Relaxed structures: CdZn7S5Se3

In CdZn7S5Se3, every Zn atom was replaced by Be, Mg, Cu or Hg. Each began in the structure of CdZn7S5Se3, and the atoms and the lattice relaxed within its symmetry.

CdZn7S5Se3 (P3m1), relaxed in r2SCAN (VASP):
{"group": "P3m1", "cell": {"a": 3.922, "c": 25.779}, "sites": [["Cd", "1a", 0, 0, 0.879], ["S", "1a", 0, 0, 0.3439], ["S", "1a", 0, 0, 0.9775], ["S", "1b", "1/3", "2/3", 0.0964], ["S", "1b", "1/3", "2/3", 0.5913], ["S", "1c", "2/3", "1/3", 0.8384], ["Se", "1a", 0, 0, 0.7143], ["Se", "1c", "2/3", "1/3", 0.2192], ["Se", "1c", "2/3", "1/3", 0.4669], ["Zn", "1a", 0, 0, 0.2534], ["Zn", "1a", 0, 0, 0.6191], ["Zn", "1b", "1/3", "2/3", 0.0057], ["Zn", "1b", "1/3", "2/3", 0.5009], ["Zn", "1c", "2/3", "1/3", 0.1242], ["Zn", "1c", "2/3", "1/3", 0.3718], ["Zn", "1c", "2/3", "1/3", 0.7483]]}

CdZn7S5Se3 (P3m1), relaxed in PBEsol (VASP):
{"group": "P3m1", "cell": {"a": 3.9, "c": 25.626}, "sites": [["Cd", "1a", 0, 0, 0.8791], ["S", "1a", 0, 0, 0.344], ["S", "1a", 0, 0, 0.9772], ["S", "1b", "1/3", "2/3", 0.0961], ["S", "1b", "1/3", "2/3", 0.5915], ["S", "1c", "2/3", "1/3", 0.8388], ["Se", "1a", 0, 0, 0.7145], ["Se", "1c", "2/3", "1/3", 0.219], ["Se", "1c", "2/3", "1/3", 0.4669], ["Zn", "1a", 0, 0, 0.2534], ["Zn", "1a", 0, 0, 0.6192], ["Zn", "1b", "1/3", "2/3", 0.0053], ["Zn", "1b", "1/3", "2/3", 0.5011], ["Zn", "1c", "2/3", "1/3", 0.1238], ["Zn", "1c", "2/3", "1/3", 0.3717], ["Zn", "1c", "2/3", "1/3", 0.7487]]}

CdBe7S5Se3 (P3m1), relaxed in PBEsol (VASP):
{"group": "P3m1", "cell": {"a": 3.569, "c": 23.731}, "sites": [["Be", "1a", 0, 0, 0.2566], ["Be", "1a", 0, 0, 0.6137], ["Be", "1b", "1/3", "2/3", 0.0142], ["Be", "1b", "1/3", "2/3", 0.4985], ["Be", "1c", "2/3", "1/3", 0.1298], ["Be", "1c", "2/3", "1/3", 0.3721], ["Be", "1c", "2/3", "1/3", 0.7398], ["Cd", "1a", 0, 0, 0.8821], ["S", "1a", 0, 0, 0.3448], ["S", "1a", 0, 0, 0.9869], ["S", "1b", "1/3", "2/3", 0.1025], ["S", "1b", "1/3", "2/3", 0.5864], ["S", "1c", "2/3", "1/3", 0.827], ["Se", "1a", 0, 0, 0.7072], ["Se", "1c", "2/3", "1/3", 0.2232], ["Se", "1c", "2/3", "1/3", 0.4655]]}

CdMg7S5Se3 (P3m1), relaxed in PBEsol (VASP):
{"group": "P3m1", "cell": {"a": 4.089, "c": 26.656}, "sites": [["Cd", "1a", 0, 0, 0.8782], ["Mg", "1a", 0, 0, 0.2519], ["Mg", "1a", 0, 0, 0.6221], ["Mg", "1b", "1/3", "2/3", 0.0005], ["Mg", "1b", "1/3", "2/3", 0.5022], ["Mg", "1c", "2/3", "1/3", 0.1205], ["Mg", "1c", "2/3", "1/3", 0.3708], ["Mg", "1c", "2/3", "1/3", 0.7534], ["S", "1a", 0, 0, 0.3434], ["S", "1a", 0, 0, 0.973], ["S", "1b", "1/3", "2/3", 0.0924], ["S", "1b", "1/3", "2/3", 0.5941], ["S", "1c", "2/3", "1/3", 0.8452], ["Se", "1a", 0, 0, 0.7185], ["Se", "1c", "2/3", "1/3", 0.2169], ["Se", "1c", "2/3", "1/3", 0.4673]]}

CdCu7S5Se3 (P3m1), relaxed in PBEsol (VASP):
{"group": "P3m1", "cell": {"a": 3.735, "c": 24.828}, "sites": [["Cd", "1a", 0, 0, 0.8849], ["Cu", "1a", 0, 0, 0.2556], ["Cu", "1a", 0, 0, 0.614], ["Cu", "1b", "1/3", "2/3", 0.0088], ["Cu", "1b", "1/3", "2/3", 0.5016], ["Cu", "1c", "2/3", "1/3", 0.1229], ["Cu", "1c", "2/3", "1/3", 0.3693], ["Cu", "1c", "2/3", "1/3", 0.747], ["S", "1a", 0, 0, 0.3444], ["S", "1a", 0, 0, 0.9843], ["S", "1b", "1/3", "2/3", 0.1], ["S", "1b", "1/3", "2/3", 0.5903], ["S", "1c", "2/3", "1/3", 0.8353], ["Se", "1a", 0, 0, 0.7092], ["Se", "1c", "2/3", "1/3", 0.2179], ["Se", "1c", "2/3", "1/3", 0.465]]}

CdHg7S5Se3 (P3m1), relaxed in PBEsol (VASP):
{"group": "P3m1", "cell": {"a": 4.225, "c": 27.638}, "sites": [["Cd", "1a", 0, 0, 0.8767], ["Hg", "1a", 0, 0, 0.2507], ["Hg", "1a", 0, 0, 0.6249], ["Hg", "1b", "1/3", "2/3", 0.504], ["Hg", "1b", "1/3", "2/3", 0.997], ["Hg", "1c", "2/3", "1/3", 0.1182], ["Hg", "1c", "2/3", "1/3", 0.3717], ["Hg", "1c", "2/3", "1/3", 0.7574], ["S", "1a", 0, 0, 0.3427], ["S", "1a", 0, 0, 0.9684], ["S", "1b", "1/3", "2/3", 0.0897], ["S", "1b", "1/3", "2/3", 0.5958], ["S", "1c", "2/3", "1/3", 0.8494], ["Se", "1a", 0, 0, 0.7211], ["Se", "1c", "2/3", "1/3", 0.2147], ["Se", "1c", "2/3", "1/3", 0.4679]]}
